Relaxed structures: Ba2RhPdGa

One point defect at a time was put into Ba2RhPdGa: Ga vacancy; Pd-on-Ga antisite. The perfect cell has 30 atoms. Its lattice was held, and the atoms relaxed.

A neutral Ga vacancy in Ba2RhPdGa (P4/nmm), 30-atom cell, relaxed in r2SCAN:
29
Lattice="4.4934 4.4934 0 -8.9867 4.4934 0 0 0 14.8575" pbc="T T T"
Ga 0.023 2.224 1.031
Ga -4.516 2.27 1.031
Ga -4.493 6.74 1.052
Ba -6.74 4.493 2.522
Ba -2.285 4.532 2.465
Ba 2.285 4.455 2.465
Pd -6.74 4.493 5.689
Pd -2.254 4.501 5.723
Pd 2.254 4.486 5.723
Ba -0.012 2.259 5.903
Ba -4.493 6.74 5.906
Ba 0.012 6.728 5.903
Ba -6.74 4.493 8.857
Ba -2.242 4.488 8.987
Ba 2.242 4.498 8.987
Pd 0.015 2.232 9.184
Pd -4.508 2.261 9.184
Pd -4.493 6.74 9.203
Ba 0.045 2.202 12.436
Ba -4.538 2.291 12.436
Ba -4.493 6.74 12.424
Ga 2.319 4.421 13.919
Ga -2.319 4.566 13.919
Rh -2.247 2.247 14.828
Rh -8.828 4.48 14.778
Rh -4.652 4.507 14.778
Rh 0 4.493 14.828
Rh -6.726 6.581 14.778
Rh -2.26 6.899 14.778

A neutral Ga vacancy in Ba2RhPdGa (P4/nmm), 30-atom cell, relaxed in PBEsol:
29
Lattice="4.438 4.438 0 -8.876 4.438 0 0 0 14.4841" pbc="T T T"
Ga -4.464 2.245 1.053
Ga 0.026 2.193 1.053
Ga -4.438 6.657 1.067
Ba 2.257 4.4 2.425
Ba -2.257 4.476 2.425
Ba -6.657 4.438 2.504
Pd -6.657 4.438 5.573
Pd -2.228 4.447 5.588
Pd 2.228 4.429 5.588
Ba -0.013 2.232 5.741
Ba 0.013 6.644 5.741
Ba -4.438 6.657 5.744
Ba -6.657 4.438 8.661
Ba -2.214 4.433 8.767
Ba 2.214 4.443 8.767
Pd -4.449 2.23 8.934
Pd 0.011 2.208 8.934
Pd -4.438 6.657 8.943
Ba 0.043 2.176 12.099
Ba -4.481 2.262 12.099
Ba -4.438 6.657 12.071
Ga 2.308 4.349 13.553
Ga -2.308 4.527 13.553
Rh -8.674 4.422 14.39
Rh -4.64 4.454 14.39
Rh -6.641 6.455 14.39
Rh -2.235 6.859 14.39
Rh -2.219 2.219 14.45
Rh 0 4.438 14.45

A neutral Pd-on-Ga antisite in Ba2RhPdGa (P4/nmm), 30-atom cell, relaxed in r2SCAN:
30
Lattice="4.4934 4.4934 0 -8.9867 4.4934 0 0 0 14.8575" pbc="T T T"
Rh -2.247 2.247 0.024
Rh 0 4.493 0.024
Ga -4.493 6.74 1.033
Ga 0.016 2.23 1.081
Ga -4.51 2.263 1.081
Ba -6.74 4.493 2.502
Ba -2.26 4.507 2.518
Ba 2.26 4.48 2.518
Pd -2.24 4.487 5.724
Pd 2.24 4.5 5.724
Pd -6.74 4.493 5.763
Ba 0.012 2.235 5.929
Ba -4.505 2.259 5.929
Ba -4.493 6.74 5.935
Ba -2.247 4.494 8.966
Ba 2.247 4.493 8.966
Ba -6.74 4.493 9.135
Pd -4.493 6.74 9.129
Pd -0.012 2.259 9.161
Pd 0.012 6.728 9.161
Ba 0.035 2.212 12.403
Ba -4.528 2.281 12.403
Ba -4.493 6.74 12.354
Pd -6.74 4.493 13.098
Ga 2.295 4.445 13.928
Ga -2.295 4.542 13.928
Rh -8.875 4.498 14.826
Rh -4.605 4.489 14.826
Rh -6.745 6.629 14.826
Rh -2.242 6.851 14.826

A neutral Pd-on-Ga antisite in Ba2RhPdGa (P4/nmm), 30-atom cell, relaxed in PBEsol:
30
Lattice="4.438 4.438 0 -8.876 4.438 0 0 0 14.4841" pbc="T T T"
Rh -2.219 2.219 0.022
Rh 0 4.438 0.022
Ga -4.46 2.241 1.102
Ga 0.022 2.198 1.102
Ga -4.438 6.657 1.056
Ba -6.657 4.438 2.491
Ba -2.231 4.45 2.475
Ba 2.231 4.426 2.475
Pd -2.212 4.431 5.594
Pd 2.212 4.445 5.594
Pd -6.657 4.438 5.665
Ba -4.449 2.23 5.771
Ba 0.011 2.208 5.771
Ba -4.438 6.657 5.761
Ba -2.223 4.442 8.757
Ba 2.223 4.434 8.757
Pd -0.017 2.236 8.916
Ba -6.657 4.438 8.933
Pd 0.016 6.641 8.916
Pd -4.438 6.657 8.867
Ba -4.438 6.657 12.005
Ba -4.463 2.244 12.074
Ba 0.025 2.194 12.074
Pd -6.657 4.438 12.66
Ga 2.287 4.37 13.564
Ga -2.287 4.506 13.564
Rh -8.719 4.439 14.439
Rh -4.595 4.437 14.439
Rh -6.658 6.5 14.439
Rh -2.218 6.814 14.439
